Relaxed structures: CeZnPO

In CeZnPO, every Zn atom was replaced by Mg, Cu or Cd. Each began in the structure of CeZnPO, and the atoms and the lattice relaxed within its symmetry.

CeCdPO (R-3m), held on the lattice of CeZnPO, spin-polarized, relaxed in PBEsol (VASP):
{"group": "R-3m", "cell": {"a": 3.931, "c": 30.451}, "sites": [["Cd", "6c", 0, 0, 0.3038], ["Ce", "6c", 0, 0, 0.1205], ["O", "6c", 0, 0, 0.1943], ["P", "6c", 0, 0, 0.3956]]}
